Relaxed structures: HfMo3N4

Biaxial strain was applied to HfMo3N4 in the (0001) plane. Positive strain is tensile. The atoms and the rest of the lattice relaxed, so that the only stress is the imposed one.

HfMo3N4 (P-3m1), unstable to distortion according to a learned potential, relaxed in r2SCAN (our DFT code):
{"group": "P-3m1", "cell": {"a": 2.899, "c": 11.441}, "sites": [["Hf", "1a", 0, 0, 0], ["Mo", "1b", 0, 0, 0.5], ["Mo", "2c", 0, 0, 0.2547], ["N", "2d", "1/3", "2/3", 0.1314], ["N", "2d", "1/3", "2/3", 0.6218]]}

HfMo3N4 (P-3m1), -1.5% biaxial strain in the (0001) plane, relaxed in r2SCAN (our DFT code):
{"group": "P-3m1", "cell": {"a": 2.855, "c": 11.544}, "sites": [["Hf", "1a", 0, 0, 0], ["Mo", "1b", 0, 0, 0.5], ["Mo", "2c", 0, 0, 0.2542], ["N", "2d", "1/3", "2/3", 0.1322], ["N", "2d", "1/3", "2/3", 0.622]]}

HfMo3N4 (P-3m1), -1.5% biaxial strain in the (0001) plane, relaxed in PBEsol (VASP):
{"group": "P-3m1", "cell": {"a": 2.832, "c": 11.504}, "sites": [["Hf", "1a", 0, 0, 0], ["Mo", "1b", 0, 0, 0.5], ["Mo", "2c", 0, 0, 0.2541], ["N", "2d", "1/3", "2/3", 0.1328], ["N", "2d", "1/3", "2/3", 0.6221]]}

HfMo3N4 (P-3m1), -3% biaxial strain in the (0001) plane, relaxed in r2SCAN (our DFT code):
{"group": "P-3m1", "cell": {"a": 2.812, "c": 11.644}, "sites": [["Hf", "1a", 0, 0, 0], ["Mo", "1b", 0, 0, 0.5], ["Mo", "2c", 0, 0, 0.2537], ["N", "2d", "1/3", "2/3", 0.1327], ["N", "2d", "1/3", "2/3", 0.6222]]}

HfMo3N4 (P-3m1), -3% biaxial strain in the (0001) plane, relaxed in PBEsol (VASP):
{"group": "P-3m1", "cell": {"a": 2.789, "c": 11.6}, "sites": [["Hf", "1a", 0, 0, 0], ["Mo", "1b", 0, 0, 0.5], ["Mo", "2c", 0, 0, 0.2537], ["N", "2d", "1/3", "2/3", 0.1331], ["N", "2d", "1/3", "2/3", 0.6223]]}

HfMo3N4 (P-3m1), -4.5% biaxial strain in the (0001) plane, relaxed in r2SCAN (our DFT code):
{"group": "P-3m1", "cell": {"a": 2.768, "c": 11.744}, "sites": [["Hf", "1a", 0, 0, 0], ["Mo", "1b", 0, 0, 0.5], ["Mo", "2c", 0, 0, 0.2532], ["N", "2d", "1/3", "2/3", 0.1329], ["N", "2d", "1/3", "2/3", 0.6225]]}

HfMo3N4 (P-3m1), -4.5% biaxial strain in the (0001) plane, relaxed in PBEsol (VASP):
{"group": "P-3m1", "cell": {"a": 2.746, "c": 11.7}, "sites": [["Hf", "1a", 0, 0, 0], ["Mo", "1b", 0, 0, 0.5], ["Mo", "2c", 0, 0, 0.2532], ["N", "2d", "1/3", "2/3", 0.1332], ["N", "2d", "1/3", "2/3", 0.6226]]}

HfMo3N4 (P-3m1), -4.5% biaxial strain in the (0001) plane, other dimensions held, relaxed in r2SCAN (our DFT code):
{"group": "P-3m1", "cell": {"a": 2.768, "c": 11.442}, "sites": [["Hf", "1a", 0, 0, 0], ["Mo", "1b", 0, 0, 0.5], ["Mo", "2c", 0, 0, 0.2536], ["N", "2d", "1/3", "2/3", 0.1323], ["N", "2d", "1/3", "2/3", 0.6224]]}

HfMo3N4 (P-3m1), -4.5% biaxial strain in the (0001) plane, other dimensions held, relaxed in PBEsol (VASP):
{"group": "P-3m1", "cell": {"a": 2.746, "c": 11.405}, "sites": [["Hf", "1a", 0, 0, 0], ["Mo", "1b", 0, 0, 0.5], ["Mo", "2c", 0, 0, 0.2536], ["N", "2d", "1/3", "2/3", 0.1327], ["N", "2d", "1/3", "2/3", 0.6225]]}
